Relaxed structures: Sr2CaPd3Sb4

In Sr2CaPd3Sb4, one Pd atom in 9 (8-fold site) was replaced by Li or In. All runs used one cell of 30 atoms, in which the atoms and the lattice relaxed.

Sr2CaPd3Sb4 (C222), relaxed in r2SCAN:
{"group": "C222", "cell": {"a": 6.564, "b": 6.568, "c": 11.889}, "sites": [["Ca", "2a", 0, 0, 0], ["Pd", "2b", 0, 0.5, 0], ["Pd", "4k", 0.25, 0.25, 0.6167], ["Sb", "2c", 0, 0.5, 0.5], ["Sb", "2d", 0, 0, 0.5], ["Sb", "4k", 0.25, 0.25, 0.8426], ["Sr", "4k", 0.25, 0.25, 0.2656]]}

Sr2CaPd3Sb4 (C222), relaxed in PBEsol:
{"group": "C222", "cell": {"a": 6.496, "b": 6.5, "c": 11.758}, "sites": [["Ca", "2a", 0, 0, 0], ["Pd", "2b", 0, 0.5, 0], ["Pd", "4k", 0.25, 0.25, 0.6187], ["Sb", "2c", 0, 0.5, 0.5], ["Sb", "2d", 0, 0, 0.5], ["Sb", "4k", 0.25, 0.25, 0.8439], ["Sr", "4k", 0.25, 0.25, 0.265]]}

Sr2CaPd3Sb4 (C222), relaxed in r2SCAN+rVV10:
{"group": "C222", "cell": {"a": 6.527, "b": 6.532, "c": 11.839}, "sites": [["Ca", "2a", 0, 0, 0], ["Pd", "2b", 0, 0.5, 0], ["Pd", "4k", 0.25, 0.25, 0.6173], ["Sb", "2c", 0, 0.5, 0.5], ["Sb", "2d", 0, 0, 0.5], ["Sb", "4k", 0.25, 0.25, 0.8428], ["Sr", "4k", 0.25, 0.25, 0.2655]]}

Sr2CaPd3Sb4 (C222), relaxed in HSE06:
{"group": "C222", "cell": {"a": 6.504, "b": 6.511, "c": 12.039}, "sites": [["Ca", "2a", 0, 0, 0], ["Pd", "2b", 0, 0.5, 0], ["Pd", "4k", 0.25, 0.25, 0.6186], ["Sb", "2c", 0, 0.5, 0.5], ["Sb", "2d", 0, 0, 0.5], ["Sb", "4k", 0.25, 0.25, 0.8418], ["Sr", "4k", 0.25, 0.25, 0.2645]]}

Sr2CaPd3Sb4 (C222), relaxed in HISS:
{"group": "C222", "cell": {"a": 6.465, "b": 6.473, "c": 12.13}, "sites": [["Ca", "2a", 0, 0, 0], ["Pd", "2b", 0, 0.5, 0], ["Pd", "4k", 0.25, 0.25, 0.6193], ["Sb", "2c", 0, 0.5, 0.5], ["Sb", "2d", 0, 0, 0.5], ["Sb", "4k", 0.25, 0.25, 0.8413], ["Sr", "4k", 0.25, 0.25, 0.264]]}

Li substituting for Pd (8-fold site) in Sr2CaPd3Sb4 (C222), 1 in 9, relaxed in r2SCAN:
{"group": "C222", "cell": {"a": 6.591, "b": 19.758, "c": 11.974}, "sites": [["Ca", "2b", 0, 0.5, 0], ["Ca", "4g", 0, 0.1719, 0], ["Li", "2a", 0, 0, 0], ["Pd", "4g", 0, 0.335, 0], ["Pd", "4k", 0.25, 0.25, 0.6143], ["Pd", "8l", 0.2494, 0.4167, 0.3842], ["Sb", "2c", 0, 0.5, 0.5], ["Sb", "2d", 0, 0, 0.5], ["Sb", "4h", 0, 0.1661, 0.5], ["Sb", "4h", 0, 0.3335, 0.5], ["Sb", "4k", 0.25, 0.25, 0.8381], ["Sb", "8l", 0.2463, 0.4139, 0.1581], ["Sr", "4k", 0.25, 0.25, 0.269], ["Sr", "8l", 0.2478, 0.4159, 0.7303]]}

Li substituting for Pd (8-fold site) in Sr2CaPd3Sb4 (C222), 1 in 9, relaxed in PBEsol:
{"group": "C222", "cell": {"a": 6.523, "b": 19.574, "c": 11.839}, "sites": [["Ca", "2b", 0, 0.5, 0], ["Ca", "4g", 0, 0.1708, 0], ["Li", "2a", 0, 0, 0], ["Pd", "4g", 0, 0.3338, 0], ["Pd", "4k", 0.25, 0.25, 0.6169], ["Pd", "8l", 0.2488, 0.4166, 0.3827], ["Sb", "2c", 0, 0.5, 0.5], ["Sb", "2d", 0, 0, 0.5], ["Sb", "4h", 0, 0.1663, 0.5], ["Sb", "4h", 0, 0.3332, 0.5], ["Sb", "4k", 0.25, 0.25, 0.8403], ["Sb", "8l", 0.2431, 0.4132, 0.1579], ["Sr", "4k", 0.25, 0.25, 0.2683], ["Sr", "8l", 0.2492, 0.416, 0.7298]]}

Li substituting for Pd (8-fold site) in Sr2CaPd3Sb4 (C222), 1 in 9, relaxed in r2SCAN+rVV10:
{"group": "C222", "cell": {"a": 6.554, "b": 19.652, "c": 11.928}, "sites": [["Ca", "2b", 0, 0.5, 0], ["Ca", "4g", 0, 0.1715, 0], ["Li", "2a", 0, 0, 0], ["Pd", "4g", 0, 0.3344, 0], ["Pd", "4k", 0.25, 0.25, 0.6153], ["Pd", "8l", 0.249, 0.4166, 0.3837], ["Sb", "2c", 0, 0.5, 0.5], ["Sb", "2d", 0, 0, 0.5], ["Sb", "4h", 0, 0.1662, 0.5], ["Sb", "4h", 0, 0.3333, 0.5], ["Sb", "4k", 0.25, 0.25, 0.8388], ["Sb", "8l", 0.2462, 0.414, 0.1581], ["Sr", "4k", 0.25, 0.25, 0.2685], ["Sr", "8l", 0.2482, 0.416, 0.7302]]}

Li substituting for Pd (8-fold site) in Sr2CaPd3Sb4 (C222), 1 in 9, relaxed in HSE06:
{"group": "C222", "cell": {"a": 6.514, "b": 19.521, "c": 12.183}, "sites": [["Ca", "2b", 0, 0.5, 0], ["Ca", "4g", 0, 0.1716, 0], ["Li", "2a", 0, 0, 0], ["Pd", "4g", 0, 0.335, 0], ["Pd", "4k", 0.25, 0.25, 0.618], ["Pd", "8l", 0.249, 0.4168, 0.3815], ["Sb", "2c", 0, 0.5, 0.5], ["Sb", "2d", 0, 0, 0.5], ["Sb", "4h", 0, 0.1661, 0.5], ["Sb", "4h", 0, 0.3333, 0.5], ["Sb", "4k", 0.25, 0.25, 0.838], ["Sb", "8l", 0.2469, 0.4142, 0.1586], ["Sr", "4k", 0.25, 0.25, 0.2668], ["Sr", "8l", 0.2484, 0.4162, 0.7326]]}

Li substituting for Pd (8-fold site) in Sr2CaPd3Sb4 (C222), 1 in 9, relaxed in HISS:
{"group": "C222", "cell": {"a": 6.449, "b": 19.316, "c": 12.373}, "sites": [["Ca", "2b", 0, 0.5, 0], ["Ca", "4g", 0, 0.1721, 0], ["Li", "2a", 0, 0, 0], ["Pd", "4g", 0, 0.3357, 0], ["Pd", "4k", 0.25, 0.25, 0.6212], ["Pd", "8l", 0.2493, 0.4168, 0.3793], ["Sb", "2c", 0, 0.5, 0.5], ["Sb", "2d", 0, 0, 0.5], ["Sb", "4h", 0, 0.1663, 0.5], ["Sb", "4h", 0, 0.3331, 0.5], ["Sb", "4k", 0.25, 0.25, 0.8376], ["Sb", "8l", 0.2479, 0.4146, 0.1588], ["Sr", "4k", 0.25, 0.25, 0.2656], ["Sr", "8l", 0.2485, 0.4162, 0.7338]]}

In substituting for Pd (8-fold site) in Sr2CaPd3Sb4 (C222), 1 in 9, relaxed in r2SCAN:
{"group": "C222", "cell": {"a": 6.637, "b": 19.887, "c": 11.888}, "sites": [["Ca", "2b", 0, 0.5, 0], ["Ca", "4g", 0, 0.1753, 0], ["In", "2a", 0, 0, 0], ["Pd", "4g", 0, 0.3377, 0], ["Pd", "4k", 0.25, 0.25, 0.6105], ["Pd", "8l", 0.2496, 0.0827, 0.383], ["Sb", "2c", 0, 0.5, 0.5], ["Sb", "2d", 0, 0, 0.5], ["Sb", "4h", 0, 0.1657, 0.5], ["Sb", "4h", 0, 0.3347, 0.5], ["Sb", "4k", 0.25, 0.25, 0.8362], ["Sb", "8l", 0.2462, 0.4131, 0.1554], ["Sr", "4k", 0.25, 0.25, 0.2727], ["Sr", "8l", 0.2485, 0.4141, 0.7294]]}

In substituting for Pd (8-fold site) in Sr2CaPd3Sb4 (C222), 1 in 9, relaxed in PBEsol:
{"group": "C222", "cell": {"a": 6.568, "b": 19.7, "c": 11.754}, "sites": [["Ca", "2b", 0, 0.5, 0], ["Ca", "4g", 0, 0.1735, 0], ["In", "2a", 0, 0, 0], ["Pd", "4g", 0, 0.3352, 0], ["Pd", "4k", 0.25, 0.25, 0.6138], ["Pd", "8l", 0.2498, 0.4171, 0.3816], ["Sb", "2c", 0, 0.5, 0.5], ["Sb", "2d", 0, 0, 0.5], ["Sb", "4h", 0, 0.1659, 0.5], ["Sb", "4h", 0, 0.3342, 0.5], ["Sb", "4k", 0.25, 0.25, 0.839], ["Sb", "8l", 0.2409, 0.4118, 0.1556], ["Sr", "4k", 0.25, 0.25, 0.2716], ["Sr", "8l", 0.2497, 0.0855, 0.7288]]}

In substituting for Pd (8-fold site) in Sr2CaPd3Sb4 (C222), 1 in 9, relaxed in r2SCAN+rVV10:
{"group": "C222", "cell": {"a": 6.601, "b": 19.785, "c": 11.833}, "sites": [["Ca", "2b", 0, 0.5, 0], ["Ca", "4g", 0, 0.1749, 0], ["In", "2a", 0, 0, 0], ["Pd", "4g", 0, 0.3371, 0], ["Pd", "4k", 0.25, 0.25, 0.6112], ["Pd", "8l", 0.2496, 0.0827, 0.3826], ["Sb", "2c", 0, 0.5, 0.5], ["Sb", "2d", 0, 0, 0.5], ["Sb", "4h", 0, 0.1657, 0.5], ["Sb", "4h", 0, 0.3346, 0.5], ["Sb", "4k", 0.25, 0.25, 0.8367], ["Sb", "8l", 0.2457, 0.413, 0.1555], ["Sr", "4k", 0.25, 0.25, 0.272], ["Sr", "8l", 0.2487, 0.4143, 0.7296]]}

In substituting for Pd (8-fold site) in Sr2CaPd3Sb4 (C222), 1 in 9, relaxed in HSE06:
{"group": "C222", "cell": {"a": 6.583, "b": 19.745, "c": 12.013}, "sites": [["Ca", "2b", 0, 0.5, 0], ["Ca", "4g", 0, 0.1769, 0], ["In", "2a", 0, 0, 0], ["Pd", "4g", 0, 0.3393, 0], ["Pd", "4k", 0.25, 0.25, 0.6107], ["Pd", "8l", 0.2491, 0.0824, 0.3808], ["Sb", "2c", 0, 0.5, 0.5], ["Sb", "2d", 0, 0, 0.5], ["Sb", "4h", 0, 0.1652, 0.5], ["Sb", "4h", 0, 0.3352, 0.5], ["Sb", "4k", 0.25, 0.25, 0.8342], ["Sb", "8l", 0.2499, 0.4138, 0.1546], ["Sr", "4k", 0.25, 0.25, 0.2716], ["Sr", "8l", 0.2474, 0.414, 0.732]]}

In substituting for Pd (8-fold site) in Sr2CaPd3Sb4 (C222), 1 in 9, relaxed in HISS:
{"group": "C222", "cell": {"a": 6.556, "b": 19.667, "c": 12.061}, "sites": [["Ca", "2b", 0, 0.5, 0], ["Ca", "4g", 0, 0.1779, 0], ["In", "2a", 0, 0, 0], ["Pd", "4g", 0, 0.3405, 0], ["Pd", "4k", 0.25, 0.25, 0.6099], ["Pd", "8l", 0.2485, 0.082, 0.3803], ["Sb", "2c", 0, 0.5, 0.5], ["Sb", "2d", 0, 0, 0.5], ["Sb", "4h", 0, 0.1649, 0.5], ["Sb", "4h", 0, 0.3357, 0.5], ["Sb", "4k", 0.25, 0.25, 0.8328], ["Sb", "8l", 0.2469, 0.0854, 0.1539], ["Sr", "4k", 0.25, 0.25, 0.2717], ["Sr", "8l", 0.2466, 0.4138, 0.7331]]}
